Relaxed structures: AgCu2PS4

In AgCu2PS4, one P atom in 4 was replaced by Mn or Au. All runs used one cell of 32 atoms, in which the atoms and the lattice relaxed.

AgCu2PS4 (Pmn21), relaxed in HSE12s:
{"group": "Pmn2_1", "cell": {"a": 7.728, "b": 6.338, "c": 6.224}, "sites": [["Ag", "2a", 0, 0.1476, 0.0008], ["Cu", "4b", 0.2472, 0.3143, 0.5037], ["P", "2a", 0, 0.8105, 0.4964], ["S", "2a", 0, 0.1235, 0.4098], ["S", "2a", 0, 0.7792, 0.825], ["S", "4b", 0.2162, 0.6642, 0.3761]]}

Mn substituting for P in AgCu2PS4 (Pmn21), 1 in 4, spin-polarized, relaxed in r2SCAN:
32
Lattice="0 -6.2987 -6.1898 0 6.3036 -6.1948 7.6208 -0.0025 6.1923" pbc="T T T"
S 0 -0.932 -9.844
Mn 0 1.18 -9.318
S 0 -4.922 -7.2
S 0 1.391 -7.157
S 2.12 -2.093 -7.003
S 3.794 0.848 -6.768
Cu 1.968 -4.245 -6.188
P 3.819 -1.171 -6.232
Ag 0 -0.891 -6.103
Cu 1.88 1.992 -6.117
Ag 0 5.315 -6.141
S 3.854 -1.328 -4.154
S 3.767 4.973 -4.157
S 1.733 -4.108 -3.962
S 5.888 2.193 -3.964
S 1.694 2.08 -3.852
S 0 -0.868 -3.588
Ag 3.731 -5.313 -3.076
Cu 5.761 -2.063 -3.1
Cu 1.958 -2.032 -3.114
Ag 3.889 0.988 -3.079
P 0 1.147 -3.076
Cu 1.86 4.238 -3.102
Cu 5.663 4.269 -3.117
S 2.141 -2.148 -0.815
S 5.501 -2.096 -0.811
S 5.48 4.153 -0.818
S 3.826 0.846 -0.576
Cu 5.653 -4.247 0.004
P 3.802 -1.174 -0.04
Cu 5.741 1.989 0.075
S 5.927 2.078 2.34

Mn substituting for P in AgCu2PS4 (Pmn21), 1 in 4, spin-polarized, relaxed in PBEsol:
32
Lattice="0 -6.2475 -6.1311 0 6.2468 -6.1304 7.4901 0.0003 6.1307" pbc="T T T"
S 0 -0.893 -9.766
Mn 0 1.168 -9.246
S 0 -4.912 -7.096
S 0 1.358 -7.133
S 2.04 -2.084 -6.93
S 3.724 0.864 -6.729
P 3.752 -1.156 -6.171
Cu 1.94 -4.206 -6.126
Cu 1.846 1.974 -6.058
Ag 0 5.26 -6.085
Ag 0 -0.855 -6.038
S 3.79 -1.308 -4.085
S 3.7 4.939 -4.085
S 1.709 -4.092 -3.907
S 5.781 2.156 -3.906
S 1.688 2.081 -3.822
S 0 -0.891 -3.582
Ag 3.692 -5.287 -3.056
Cu 1.921 -2.02 -3.068
Cu 5.666 -2.045 -3.054
Ag 3.798 0.96 -3.055
Cu 1.824 4.202 -3.053
Cu 5.569 4.228 -3.067
P 0 1.125 -3.039
S 2.069 -2.149 -0.807
S 5.45 -2.084 -0.799
S 5.421 4.098 -0.807
S 3.767 0.864 -0.598
Cu 5.55 -4.205 0.005
P 3.738 -1.156 -0.04
Cu 5.644 1.975 0.073
S 5.802 2.081 2.309

Mn substituting for P in AgCu2PS4 (Pmn21), 1 in 4, spin-polarized, relaxed in r2SCAN+rVV10:
32
Lattice="0 -6.2624 -6.1697 0 6.2646 -6.172 7.5819 -0.0011 6.1708" pbc="T T T"
S 0 -0.93 -9.818
Mn 0 1.17 -9.288
S 0 -4.897 -7.17
S 0 1.384 -7.137
S 2.1 -2.082 -6.981
S 3.774 0.85 -6.749
Cu 1.958 -4.223 -6.17
P 3.798 -1.164 -6.211
Ag 0 -0.886 -6.079
Cu 1.872 1.976 -6.091
Ag 0 5.274 -6.124
S 3.834 -1.321 -4.137
S 3.748 4.942 -4.139
S 1.726 -4.085 -3.951
S 5.856 2.179 -3.952
S 1.691 2.069 -3.839
S 0 -0.873 -3.579
Ag 3.714 -5.283 -3.065
Cu 1.948 -2.015 -3.099
Cu 5.728 -2.048 -3.083
Ag 3.867 0.981 -3.066
P 0 1.138 -3.064
Cu 1.854 4.215 -3.084
Cu 5.634 4.248 -3.1
S 2.125 -2.14 -0.815
S 5.482 -2.083 -0.81
S 5.457 4.123 -0.816
S 3.808 0.849 -0.579
Cu 5.624 -4.224 0.001
P 3.783 -1.165 -0.041
Cu 5.71 1.975 0.08
S 5.891 2.068 2.332

Mn substituting for P in AgCu2PS4 (Pmn21), 1 in 4, spin-polarized, relaxed in HSE12s:
32
Lattice="0 -6.3707 -6.2486 0 6.3944 -6.2728 7.7613 -0.0119 6.2607" pbc="T T T"
S 0 -0.893 -9.982
Mn 0 1.299 -9.377
S 0 -4.995 -7.303
S 2.189 -2.083 -7.077
S 0 1.498 -7.086
S 3.886 0.791 -6.849
Cu 1.972 -4.267 -6.26
P 3.878 -1.199 -6.317
Ag 0 -0.878 -6.224
Ag 0 5.387 -6.238
Cu 1.959 1.915 -6.133
S 3.85 5.023 -4.261
S 3.911 -1.359 -4.249
S 1.877 -4.105 -4.015
S 5.884 2.277 -4.028
S 1.696 2.085 -3.832
S 0 -0.81 -3.634
Cu 2.008 -2.029 -3.167
Cu 5.884 -2.045 -3.177
Cu 1.877 4.338 -3.189
Cu 5.753 4.353 -3.179
Ag 3.804 -5.414 -3.123
Ag 3.957 0.969 -3.135
P 0 1.175 -3.105
S 2.232 -2.173 -0.784
S 5.573 -2.095 -0.816
S 5.529 4.209 -0.796
S 3.875 0.779 -0.589
P 3.884 -1.211 -0.057
Cu 5.789 -4.279 0.001
Cu 5.803 1.903 0.128
S 6.065 2.073 2.429

Mn substituting for P in AgCu2PS4 (Pmn21), 1 in 4, spin-polarized, relaxed in HSE06:
32
Lattice="0 -6.3643 -6.2293 0 6.3678 -6.2329 7.696 -0.0018 6.2311" pbc="T T T"
S 0 -0.942 -9.921
Mn 0 1.2 -9.367
S 0 -4.973 -7.275
S 0 1.42 -7.17
S 2.163 -2.107 -7.027
S 3.838 0.808 -6.82
P 3.856 -1.192 -6.272
Cu 1.984 -4.302 -6.224
Ag 0 -0.892 -6.165
Ag 0 5.394 -6.196
Cu 1.917 1.984 -6.145
S 3.889 -1.342 -4.206
S 3.807 5.024 -4.208
S 1.77 -4.135 -3.978
S 5.926 2.231 -3.98
S 1.693 2.089 -3.852
S 0 -0.83 -3.62
Ag 3.765 -5.385 -3.112
Cu 5.823 -2.078 -3.127
Cu 1.973 -2.032 -3.136
Ag 3.931 0.981 -3.114
P 0 1.167 -3.1
Cu 1.873 4.288 -3.128
Cu 5.723 4.335 -3.138
S 2.182 -2.156 -0.796
S 5.533 -2.108 -0.796
S 5.514 4.21 -0.798
S 3.858 0.806 -0.589
Cu 5.712 -4.304 0.007
P 3.84 -1.194 -0.041
Cu 5.779 1.982 0.086
S 6.003 2.087 2.379

Au substituting for P in AgCu2PS4 (Pmn21), 1 in 4, relaxed in r2SCAN:
32
Lattice="0 -6.3036 -6.3232 0 6.2782 -6.2956 7.5874 0.0127 6.3094" pbc="T T T"
S 0 -0.991 -10.155
Au 0 1.191 -9.154
S 0 -4.928 -7.374
S 2.121 -2.09 -7.213
S 3.795 0.84 -6.939
S 0 1.264 -6.874
P 3.807 -1.18 -6.387
Cu 1.914 -4.231 -6.346
Ag 0 5.316 -6.283
Ag 0 -1.131 -6.142
Cu 1.96 2.012 -6.15
S 3.836 -1.316 -4.295
S 3.751 4.975 -4.281
S 1.743 -4.063 -4.16
S 5.844 2.228 -4.146
S 1.732 2.069 -3.859
S 0 -0.862 -3.602
Ag 3.622 -5.308 -3.157
Cu 1.973 -2.065 -3.228
Cu 5.771 -2.057 -3.207
Cu 1.816 4.234 -3.194
Cu 5.614 4.226 -3.214
Ag 3.965 0.983 -3.143
P 0 1.156 -3.127
S 2.133 -2.158 -0.874
S 5.466 -2.077 -0.903
S 5.454 4.133 -0.86
S 3.793 0.853 -0.63
P 3.78 -1.167 -0.077
Cu 5.674 -4.218 -0.037
Cu 5.628 2.025 0.16
S 5.856 2.081 2.45

Au substituting for P in AgCu2PS4 (Pmn21), 1 in 4, relaxed in PBEsol:
32
Lattice="0 -6.2838 -6.2647 0 6.2165 -6.1954 7.4959 0.0337 6.2301" pbc="T T T"
S 0 -1.084 -10.111
Au 0 1.041 -9.1
S 0 -4.951 -7.25
S 2.044 -2.095 -7.115
S 3.737 0.852 -6.86
S 0 1.306 -6.831
Cu 1.905 -4.211 -6.276
P 3.751 -1.175 -6.306
Ag 0 5.225 -6.257
Ag 0 -1.038 -6.085
Cu 1.934 2.002 -6.056
S 3.789 -1.312 -4.201
S 3.707 4.938 -4.166
S 1.761 -4.065 -4.088
S 5.735 2.185 -4.053
S 1.741 2.049 -3.803
S 0 -0.903 -3.598
Cu 1.94 -2.062 -3.174
Cu 5.679 -2.059 -3.159
Ag 3.614 -5.315 -3.131
Ag 3.882 0.935 -3.096
P 0 1.124 -3.08
Cu 1.817 4.191 -3.124
Cu 5.556 4.189 -3.139
S 2.098 -2.157 -0.877
S 5.452 -2.062 -0.885
S 5.398 4.093 -0.842
S 3.759 0.886 -0.63
P 3.745 -1.141 -0.076
Cu 5.591 -4.178 -0.046
Cu 5.562 2.035 0.175
S 5.755 2.082 2.427

Au substituting for P in AgCu2PS4 (Pmn21), 1 in 4, relaxed in r2SCAN+rVV10:
32
Lattice="0 -6.2668 -6.3096 0 6.2319 -6.2724 7.5406 0.0174 6.291" pbc="T T T"
S 0 -0.986 -10.137
Au 0 1.175 -9.108
S 0 -4.902 -7.36
S 2.101 -2.08 -7.202
S 3.772 0.84 -6.926
S 0 1.239 -6.837
P 3.785 -1.175 -6.372
Cu 1.901 -4.21 -6.335
Ag 0 5.274 -6.267
Ag 0 -1.154 -6.112
Cu 1.954 1.997 -6.121
S 3.811 -1.309 -4.284
S 3.73 4.94 -4.266
S 1.724 -4.039 -4.156
S 5.816 2.21 -4.138
S 1.733 2.056 -3.846
S 0 -0.868 -3.593
Cu 1.962 -2.052 -3.211
Cu 5.73 -2.036 -3.196
Cu 1.81 4.213 -3.177
Cu 5.579 4.197 -3.192
Ag 3.59 -5.28 -3.149
Ag 3.951 0.969 -3.13
P 0 1.147 -3.122
S 2.111 -2.149 -0.878
S 5.439 -2.063 -0.911
S 5.43 4.1 -0.86
S 3.769 0.858 -0.635
P 3.756 -1.157 -0.081
Cu 5.639 -4.193 -0.044
Cu 5.587 2.014 0.17
S 5.807 2.073 2.445

Au substituting for P in AgCu2PS4 (Pmn21), 1 in 4, relaxed in HSE06:
32
Lattice="0 -6.3328 -6.3642 0 6.3294 -6.3585 7.6228 0.0017 6.3614" pbc="T T T"
S 0 -0.891 -10.221
Au 0 1.273 -9.206
S 0 -4.946 -7.47
S 2.148 -2.099 -7.237
S 3.809 0.805 -7.014
S 0 1.244 -6.945
Cu 1.921 -4.287 -6.394
P 3.822 -1.188 -6.439
Ag 0 5.393 -6.335
Ag 0 -1.142 -6.181
Cu 1.978 2.018 -6.197
S 3.849 -1.327 -4.365
S 3.774 5.004 -4.362
S 1.698 -4.087 -4.191
S 5.925 2.244 -4.188
S 1.712 2.101 -3.879
S 0 -0.82 -3.636
Ag 3.634 -5.336 -3.207
Cu 1.985 -2.069 -3.25
Cu 5.827 -2.036 -3.215
Ag 3.988 0.995 -3.204
P 0 1.18 -3.159
Cu 1.795 4.295 -3.212
Cu 5.638 4.262 -3.247
S 2.151 -2.157 -0.851
S 5.475 -2.097 -0.876
S 5.472 4.174 -0.849
S 3.814 0.807 -0.652
P 3.801 -1.186 -0.077
Cu 5.701 -4.285 -0.032
Cu 5.645 2.02 0.165
S 5.911 2.103 2.483
